Relaxed structures: YGaI4

In YGaI4, a fraction x of the I atoms was replaced by Cl. Every composition used one cell of 12 atoms with 8 of these sites, and the atoms and the lattice relaxed.

YGaI4 (C2/m), relaxed in rVV10 (our DFT code):
{"group": "C2/m", "cell": {"a": 15.527, "b": 4.44, "c": 8.057, "beta": 119.66}, "sites": [["Ga", "2d", 0, 0.5, 0.5], ["I", "4i", 0.1291, 0, 0.8211], ["I", "4i", 0.1327, 0.5, 0.2798], ["Y", "2a", 0, 0, 0]]}

YGaI4 (started in C2/m), relaxed in BEEF-vdW (VASP):
{"group": "P-1", "cell": {"a": 4.525, "b": 8.296, "c": 8.55, "alpha": 117.59, "beta": 105.3, "gamma": 90.02}, "sites": [["Ga", "1e", 0.5, 0.5, 0], ["I", "2i", 0.1195, 0.8196, 0.2395], ["I", "2i", 0.3775, 0.7359, 0.7547], ["Y", "1a", 0, 0, 0]]}

YGaI4 (C2/m), relaxed in LDA (CP2K):
{"group": "C2/m", "cell": {"a": 15.21, "b": 4.298, "c": 7.768, "beta": 119.03}, "sites": [["Ga", "2d", 0, 0.5, 0.5], ["I", "4i", 0.1279, 0, 0.8159], ["I", "4i", 0.1303, 0.5, 0.2821], ["Y", "2a", 0, 0, 0]]}

Y2Ga2I5Cl3 (P1), relaxed in r2SCAN+rVV10 (our DFT code):
12
Lattice="7.5746 2.2992 -0.2046 4.0273 -1.8928 6.8886 -0.2341 -8.3523 -0.0969" pbc="T T T"
Y -0.06 -4.171 -0.037
I 4.664 -6.028 0.943
Cl 8.183 -4.068 1.157
I 4.963 -1.879 1.396
I 8.587 0.239 1.715
Ga 5.605 -7.991 3.269
Ga 5.912 -4.143 3.31
I 2.71 -8.023 4.819
Cl 3.242 -3.989 5.296
I 6.65 -1.92 5.41
Cl 6.193 -6.109 5.673
Y 3.982 -1.894 6.777

YGaI2Cl2 (P-1), relaxed in BEEF-vdW (VASP):
{"group": "P-1", "cell": {"a": 8.166, "b": 8.352, "c": 8.572, "alpha": 98.36, "beta": 112.4, "gamma": 112.36}, "sites": [["Cl", "2i", 0.0031, 0.2031, 0.7777], ["Cl", "2i", 0.3892, 0.2004, 0.1688], ["Ga", "1e", 0.5, 0.5, 0], ["Ga", "1h", 0.5, 0.5, 0.5], ["I", "2i", 0.0144, 0.7298, 0.7152], ["I", "2i", 0.453, 0.1838, 0.6871], ["Y", "1a", 0, 0, 0], ["Y", "1b", 0, 0, 0.5]]}

YGaI2Cl2 (P-1), relaxed in LDA (CP2K):
{"group": "P-1", "cell": {"a": 7.575, "b": 7.803, "c": 8.153, "alpha": 98.41, "beta": 113.53, "gamma": 111.71}, "sites": [["Cl", "2i", 0.0127, 0.2226, 0.7836], ["Cl", "2i", 0.4128, 0.2103, 0.1811], ["Ga", "1e", 0.5, 0.5, 0], ["Ga", "1h", 0.5, 0.5, 0.5], ["I", "2i", 0.0175, 0.7182, 0.716], ["I", "2i", 0.4768, 0.1862, 0.6939], ["Y", "1a", 0, 0, 0], ["Y", "1b", 0, 0, 0.5]]}

Y2Ga2ICl7 (P1), relaxed in r2SCAN+rVV10 (our DFT code):
12
Lattice="7.0451 2.0925 -0.4716 3.5792 -1.9076 6.5242 -0.1108 -7.9637 -0.0359" pbc="T T T"
Y 6.969 -5.863 -0.332
Cl 4.648 -1.949 0.484
Cl 4.75 -5.786 1.038
Cl 7.883 -0.016 1.121
Cl 7.722 -3.755 1.175
Ga 5.031 -3.713 2.658
Ga 5.287 -0.315 3.32
Cl 9.705 -1.647 4.537
I 6.043 -5.899 4.831
Cl 2.747 -7.96 4.901
Cl 5.872 -1.824 5.476
Y 10.513 -3.761 5.949

YGaCl4 (C2/m), relaxed in rVV10 (our DFT code):
{"group": "C2/m", "cell": {"a": 13.38, "b": 4.069, "c": 7.718, "beta": 124.75}, "sites": [["Cl", "4i", 0.1211, 0, 0.8309], ["Cl", "4i", 0.1364, 0.5, 0.2636], ["Ga", "2d", 0, 0.5, 0.5], ["Y", "2a", 0, 0, 0]]}

YGaCl4 (started in C2/m), relaxed in BEEF-vdW (VASP):
{"group": "P-1", "cell": {"a": 4.117, "b": 7.301, "c": 7.353, "alpha": 66.29, "beta": 73.76, "gamma": 73.63}, "sites": [["Cl", "2i", 0.1107, 0.1706, 0.6078], ["Cl", "2i", 0.3688, 0.2501, 0.0126], ["Ga", "1h", 0.5, 0.5, 0.5], ["Y", "1a", 0, 0, 0]]}

YGaCl4 (C2/m), relaxed in r2SCAN+rVV10 (our DFT code):
{"group": "C2/m", "cell": {"a": 13.414, "b": 4.028, "c": 7.706, "beta": 124.37}, "sites": [["Cl", "4i", 0.1183, 0, 0.8278], ["Cl", "4i", 0.1343, 0.5, 0.2598], ["Ga", "2d", 0, 0.5, 0.5], ["Y", "2a", 0, 0, 0]]}

YGaCl4 (started in C2/m), relaxed in LDA (CP2K):
{"group": "P-1", "cell": {"a": 3.944, "b": 6.754, "c": 6.847, "alpha": 65.61, "beta": 73.28, "gamma": 73.04}, "sites": [["Cl", "2i", 0.1242, 0.5804, 0.1709], ["Cl", "2i", 0.3653, 0.0008, 0.2689], ["Ga", "1h", 0.5, 0.5, 0.5], ["Y", "1a", 0, 0, 0]]}
